Relaxed structures: Cs2MgH4

In Cs2MgH4, every Cs atom was replaced by Li or Rb. Each began in the structure of Cs2MgH4, and the atoms and the lattice relaxed within its symmetry.

Cs2MgH4 (I4/mmm), relaxed in r2SCAN-L (VASP):
{"group": "I4/mmm", "cell": {"a": 4.255, "c": 14.739}, "sites": [["Cs", "4e", 0, 0, 0.3532], ["H", "4c", 0, 0.5, 0], ["H", "4e", 0, 0, 0.1306], ["Mg", "2a", 0, 0, 0]]}

Cs2MgH4 (I4/mmm), relaxed in r2SCAN+D4 (VASP):
{"group": "I4/mmm", "cell": {"a": 4.262, "c": 14.715}, "sites": [["Cs", "4e", 0, 0, 0.3524], ["H", "4c", 0, 0.5, 0], ["H", "4e", 0, 0, 0.1311], ["Mg", "2a", 0, 0, 0]]}

Cs2MgH4 (I4/mmm), relaxed in WC (SIESTA):
{"group": "I4/mmm", "cell": {"a": 4.261, "c": 14.628}, "sites": [["Cs", "4e", 0, 0, 0.3548], ["H", "4c", 0, 0.5, 0], ["H", "4e", 0, 0, 0.1339], ["Mg", "2a", 0, 0, 0]]}

Li2MgH4 (I4/mmm), unstable to distortion according to a learned potential, relaxed in r2SCAN (our DFT code):
{"group": "I4/mmm", "cell": {"a": 3.684, "c": 10.686}, "sites": [["H", "4c", 0, 0.5, 0], ["H", "4e", 0, 0, 0.1786], ["Li", "4e", 0, 0, 0.3474], ["Mg", "2a", 0, 0, 0]]}

Li2MgH4 (I4/mmm), unstable to distortion according to a learned potential, relaxed in r2SCAN-L (VASP):
{"group": "I4/mmm", "cell": {"a": 3.653, "c": 10.598}, "sites": [["H", "4c", 0, 0.5, 0], ["H", "4e", 0, 0, 0.1786], ["Li", "4e", 0, 0, 0.3465], ["Mg", "2a", 0, 0, 0]]}

Li2MgH4 (I4/mmm), unstable to distortion according to a learned potential, relaxed in r2SCAN+D4 (VASP):
{"group": "I4/mmm", "cell": {"a": 3.654, "c": 10.633}, "sites": [["H", "4c", 0, 0.5, 0], ["H", "4e", 0, 0, 0.1786], ["Li", "4e", 0, 0, 0.3479], ["Mg", "2a", 0, 0, 0]]}

Li2MgH4 (I4/mmm), unstable to distortion according to a learned potential, relaxed in WC (SIESTA):
{"group": "I4/mmm", "cell": {"a": 3.693, "c": 10.804}, "sites": [["H", "4c", 0, 0.5, 0], ["H", "4e", 0, 0, 0.1786], ["Li", "4e", 0, 0, 0.348], ["Mg", "2a", 0, 0, 0]]}

Rb2MgH4 (I4/mmm), relaxed in r2SCAN (our DFT code):
{"group": "I4/mmm", "cell": {"a": 4.145, "c": 14.142}, "sites": [["H", "4c", 0, 0.5, 0], ["H", "4e", 0, 0, 0.1403], ["Mg", "2a", 0, 0, 0], ["Rb", "4e", 0, 0, 0.3556]]}

Rb2MgH4 (I4/mmm), relaxed in r2SCAN-L (VASP):
{"group": "I4/mmm", "cell": {"a": 4.107, "c": 13.991}, "sites": [["H", "4c", 0, 0.5, 0], ["H", "4e", 0, 0, 0.1409], ["Mg", "2a", 0, 0, 0], ["Rb", "4e", 0, 0, 0.3552]]}

Rb2MgH4 (I4/mmm), relaxed in r2SCAN+D4 (VASP):
{"group": "I4/mmm", "cell": {"a": 4.119, "c": 14.032}, "sites": [["H", "4c", 0, 0.5, 0], ["H", "4e", 0, 0, 0.1409], ["Mg", "2a", 0, 0, 0], ["Rb", "4e", 0, 0, 0.3547]]}

Rb2MgH4 (I4/mmm), relaxed in WC (SIESTA):
{"group": "I4/mmm", "cell": {"a": 4.143, "c": 14.033}, "sites": [["H", "4c", 0, 0.5, 0], ["H", "4e", 0, 0, 0.1424], ["Mg", "2a", 0, 0, 0], ["Rb", "4e", 0, 0, 0.3561]]}

Rb2MgH4 (I4/mmm), held on the lattice of Cs2MgH4, relaxed in r2SCAN (our DFT code):
{"group": "I4/mmm", "cell": {"a": 4.293, "c": 14.846}, "sites": [["H", "4c", 0, 0.5, 0], ["H", "4e", 0, 0, 0.1342], ["Mg", "2a", 0, 0, 0], ["Rb", "4e", 0, 0, 0.3624]]}

Rb2MgH4 (I4/mmm), held on the lattice of Cs2MgH4, relaxed in r2SCAN-L (VASP):
{"group": "I4/mmm", "cell": {"a": 4.255, "c": 14.739}, "sites": [["H", "4c", 0, 0.5, 0], ["H", "4e", 0, 0, 0.1346], ["Mg", "2a", 0, 0, 0], ["Rb", "4e", 0, 0, 0.3622]]}

Rb2MgH4 (I4/mmm), held on the lattice of Cs2MgH4, relaxed in r2SCAN+D4 (VASP):
{"group": "I4/mmm", "cell": {"a": 4.263, "c": 14.722}, "sites": [["H", "4c", 0, 0.5, 0], ["H", "4e", 0, 0, 0.1353], ["Mg", "2a", 0, 0, 0], ["Rb", "4e", 0, 0, 0.3609]]}

Rb2MgH4 (I4/mmm), held on the lattice of Cs2MgH4, relaxed in WC (SIESTA):
{"group": "I4/mmm", "cell": {"a": 4.26, "c": 14.63}, "sites": [["H", "4c", 0, 0.5, 0], ["H", "4e", 0, 0, 0.1374], ["Mg", "2a", 0, 0, 0], ["Rb", "4e", 0, 0, 0.3614]]}
